Relaxed structures: In6AlP3As4

One point defect at a time was put into In6AlP3As4: P vacancy (site 2 of 3); Al-on-As antisite (site 3 of 4); In vacancy (site 4 of 6). The perfect cell has 42 atoms. Its lattice was held, and the atoms relaxed.

In6AlP3As4 (Cm), relaxed in r2SCAN:
{"group": "Cm", "cell": {"a": 6.72, "b": 3.904, "c": 22.82, "beta": 95.47}, "sites": [["Al", "2a", 0.4293, 0.5, 0.7874], ["As", "2a", 0.0007, 0, 0.9927], ["As", "2a", 0.1461, 0, 0.4321], ["As", "2a", 0.3577, 0.5, 0.581], ["As", "2a", 0.427, 0, 0.2828], ["In", "2a", 0.0023, 0.5, 0.5073], ["In", "2a", 0.0676, 0, 0.2058], ["In", "2a", 0.1392, 0.5, 0.9172], ["In", "2a", 0.2199, 0, 0.6578], ["In", "2a", 0.2854, 0.5, 0.3565], ["In", "2a", 0.3562, 0, 0.0682], ["P", "2a", 0.0793, 0.5, 0.7288], ["P", "2a", 0.2099, 0.5, 0.1374], ["P", "2a", 0.2792, 0, 0.845]]}

A neutral P vacancy (site 2 of 3) in In6AlP3As4 (Cm), 42-atom cell, relaxed in r2SCAN:
41
Lattice="5.82 -3.3602 0.0095 5.8377 3.3908 0.0047 -1.9122 1.104 22.7132" pbc="T T T"
In 1.923 -1.11 1.58
In 5.816 -1.1 1.582
In 3.878 2.264 1.577
P 3.866 -2.232 3.115
P 1.931 1.141 3.121
P 5.815 1.148 3.126
In -0.012 0.007 4.677
In 3.876 0.012 4.684
In 7.765 0.028 4.689
As 1.933 -1.116 6.426
As 5.822 -1.108 6.436
As 3.888 2.263 6.431
In 3.878 -2.239 8.098
In 1.948 1.122 8.091
In 5.84 1.143 8.096
As 0.006 -0.003 9.818
As 3.907 0.012 9.824
As 7.781 0.001 9.828
In 1.958 -1.131 11.43
In 5.842 -1.125 11.507
In 3.913 2.254 11.502
As 3.837 -2.215 13.202
As 1.975 1.034 13.228
As 5.93 1.163 13.233
In 7.807 -0.146 14.806
In -0.103 0.06 14.777
In 4.048 0.063 14.801
P 5.848 -1.132 16.536
P 3.922 2.252 16.531
Al 1.994 1.335 18.047
Al 4.131 -2.385 18.052
Al 5.678 0.996 18.051
P 0.205 -0.118 19.086
P 3.807 -0.108 19.117
P 7.835 0.148 19.122
In 1.952 -1.127 20.959
In 5.828 -1.115 20.963
In 3.897 2.261 20.958
As 1.963 1.124 22.534
As 5.846 1.129 22.539
As 3.903 -2.253 22.555

A neutral P vacancy (site 2 of 3) in In6AlP3As4 (Cm), 42-atom cell, relaxed in PBEsol:
41
Lattice="5.7851 -3.34 -0.0062 5.7904 3.3492 -0.0031 -1.9466 1.1239 22.6896" pbc="T T T"
In 1.921 -1.109 1.562
In 5.776 -1.105 1.554
In 3.85 2.239 1.557
P 3.845 -2.22 3.093
P 1.92 1.125 3.098
P 5.776 1.124 3.095
In -0.009 0.005 4.649
In 3.851 0.009 4.65
In 7.708 0.009 4.647
As 1.92 -1.109 6.396
As 5.78 -1.11 6.417
As 3.857 2.238 6.42
In 3.843 -2.219 8.079
In 1.924 1.106 8.077
In 5.794 1.13 8.074
As -0.008 0.004 9.82
As 3.856 0.014 9.81
As 7.706 0.003 9.807
In 1.93 -1.114 11.464
In 5.778 -1.111 11.514
In 3.857 2.241 11.517
As 3.818 -2.204 13.214
As 1.933 1.056 13.226
As 5.842 1.147 13.223
In 7.716 -0.094 14.831
In -0.077 0.044 14.848
In 3.945 0.054 14.835
P 5.769 -1.088 16.525
P 3.832 2.238 16.528
Al 4.025 -2.324 17.978
Al 5.593 1.025 17.991
Al 1.914 1.333 17.994
P 0.122 -0.071 19.071
P 3.711 -0.076 19.074
P 7.712 0.173 19.071
In 5.752 -1.101 20.847
In 3.834 2.259 20.85
In 1.903 -1.099 20.895
As 3.843 -2.219 22.509
As 1.91 1.14 22.491
As 5.758 1.125 22.488

A neutral Al-on-As antisite (site 3 of 4) in In6AlP3As4 (Cm), 42-atom cell, relaxed in r2SCAN:
42
Lattice="5.82 -3.3602 0.0095 5.8377 3.3908 0.0047 -1.9122 1.104 22.7132" pbc="T T T"
In 1.944 -1.122 1.534
In 5.833 -1.119 1.54
In 3.903 2.259 1.535
P 3.878 -2.239 3.12
P 1.935 1.13 3.119
P 5.827 1.15 3.124
In 0.01 -0.006 4.635
In 3.89 0.007 4.648
In 7.776 0.019 4.653
As 1.957 -1.13 6.427
As 5.84 -1.129 6.404
As 3.915 2.257 6.4
In 3.864 -2.231 8.029
In 5.84 1.069 8.004
In 2.011 1.159 7.999
Al 0.021 -0.012 9.815
As 3.905 0.027 9.818
As 7.767 -0.005 9.822
In 1.966 -1.135 11.608
In 5.833 -1.046 11.629
In 3.84 2.222 11.624
As 3.874 -2.236 13.185
As 1.925 1.137 13.23
As 5.816 1.155 13.235
In 0.011 -0.006 14.983
In 3.906 -0.003 14.978
In 7.793 0.01 14.982
P 2.006 -1.158 16.553
P 5.881 -1.153 16.568
P 3.956 2.234 16.563
Al 3.903 -2.254 17.913
Al 1.961 1.117 17.908
Al 5.851 1.134 17.913
P 0.015 -0.008 19.199
P 3.889 0.011 19.204
P 7.773 0.018 19.208
In 1.962 -1.133 20.842
In 5.859 -1.124 20.848
In 3.92 2.239 20.844
As 3.913 -2.259 22.547
As 1.989 1.106 22.562
As 5.874 1.115 22.567

A neutral Al-on-As antisite (site 3 of 4) in In6AlP3As4 (Cm), 42-atom cell, relaxed in PBEsol:
42
Lattice="5.7851 -3.34 -0.0062 5.7904 3.3492 -0.0031 -1.9466 1.1239 22.6896" pbc="T T T"
In 1.926 -1.112 1.532
In 5.787 -1.116 1.529
In 3.866 2.235 1.532
P 3.846 -2.22 3.092
P 1.911 1.123 3.103
P 5.773 1.132 3.1
In -0.001 0.001 4.626
In 3.854 0.006 4.627
In 7.712 0.008 4.624
As 1.941 -1.121 6.398
As 5.787 -1.119 6.38
As 3.868 2.237 6.383
In 3.832 -2.212 8.025
In 1.97 1.144 8.007
In 5.785 1.072 8.004
Al 0 0 9.809
As 3.861 0.02 9.803
As 7.704 -0.005 9.8
In 1.93 -1.115 11.582
In 5.77 -1.049 11.598
In 3.799 2.217 11.601
As 3.82 -2.205 13.194
As 1.894 1.13 13.223
As 5.759 1.144 13.22
In -0.019 0.011 14.981
In 3.846 0.012 14.973
In 7.703 0.013 14.97
P 1.93 -1.115 16.555
P 5.787 -1.118 16.554
P 3.867 2.236 16.557
Al 3.844 -2.219 17.874
Al 1.912 1.12 17.875
Al 5.776 1.133 17.872
P -0.016 0.009 19.165
P 3.839 0.018 19.158
P 7.695 0.016 19.155
In 1.91 -1.103 20.777
In 5.775 -1.104 20.776
In 3.849 2.24 20.779
As 3.843 -2.219 22.502
As 1.926 1.12 22.515
As 5.784 1.121 22.511

A neutral In vacancy (site 4 of 6) in In6AlP3As4 (Cm), 42-atom cell, relaxed in r2SCAN (doubtful: the cells may differ in a second way, such as a distortion that only some of them made, so their differences needn't come from the stated change):
41
Lattice="5.82 -3.3602 0.0095 5.8377 3.3908 0.0047 -1.9122 1.104 22.7132" pbc="T T T"
In 2.059 -1.189 1.605
In 5.92 -1.182 1.618
In 4.002 2.215 1.614
P 2.069 1.059 3.087
P 5.955 1.069 3.092
P 4.01 -2.315 3.199
In 0.09 -0.052 4.759
In 3.939 0.016 4.76
In 7.793 -0.029 4.764
As 1.966 -1.135 6.409
As 5.871 -1.118 6.419
As 3.921 2.226 6.415
In 1.942 1.126 8.091
In 5.833 1.146 8.096
As -0.052 0.03 9.809
As 3.817 0.069 9.837
As 7.686 0.05 9.842
In 1.826 -1.054 11.426
In 5.785 -1.059 11.437
In 3.827 2.27 11.433
As 3.773 -2.179 13.099
As 1.83 1.202 13.241
As 5.711 1.205 13.246
In -0.181 0.105 14.847
In 3.738 0.076 14.886
In 7.641 0.116 14.891
P 2.152 -1.242 16.58
P 5.977 -1.215 16.559
P 4.058 2.182 16.554
Al 3.918 -2.262 17.843
Al 5.751 1.139 17.915
Al 1.907 1.201 17.91
P -0.197 0.114 19.195
P 7.528 0.136 19.172
P 3.664 0.163 19.167
In 2.141 -1.236 20.889
In 0.218 2.13 20.921
In 4.102 2.137 20.926
As -1.792 1.035 22.528
As 2.101 1.026 22.557
As 6 1.058 22.561

A neutral In vacancy (site 4 of 6) in In6AlP3As4 (Cm), 42-atom cell, relaxed in PBEsol:
41
Lattice="5.7851 -3.34 -0.0062 5.7904 3.3492 -0.0031 -1.9466 1.1239 22.6896" pbc="T T T"
In 1.959 -1.131 1.582
In 5.768 -1.127 1.576
In 3.865 2.258 1.579
P 1.918 1.117 3.095
P 5.782 1.13 3.092
P 3.849 -2.222 3.201
In 0.074 -0.043 4.739
In 7.649 -0.032 4.722
In 3.858 0.081 4.725
As 1.984 -1.146 6.433
As 5.743 -1.133 6.422
As 3.858 2.282 6.425
In 1.927 1.117 8.08
In 5.787 1.122 8.077
As -0.046 0.026 9.765
As 3.855 -0.012 9.796
As 7.729 0.017 9.793
In 1.84 -1.062 11.426
In 5.829 -1.069 11.446
In 3.845 2.175 11.449
As 3.819 -2.205 13.071
As 1.894 1.119 13.213
As 5.769 1.15 13.21
In -0.048 0.028 14.934
In 3.841 -0.011 14.928
In 7.72 0.028 14.925
P 5.785 -1.115 16.538
P 3.864 2.237 16.541
P 1.946 -1.123 16.558
Al 5.767 1.126 17.849
Al 3.843 -2.219 17.864
Al 1.914 1.131 17.852
P 3.816 0.034 19.147
P 7.669 0.027 19.144
P -0.04 0.023 19.153
In 1.916 -1.106 20.783
In 5.784 -1.1 20.778
In 3.85 2.23 20.781
As -1.908 1.102 22.526
As 1.938 1.113 22.525
As 5.796 1.114 22.522
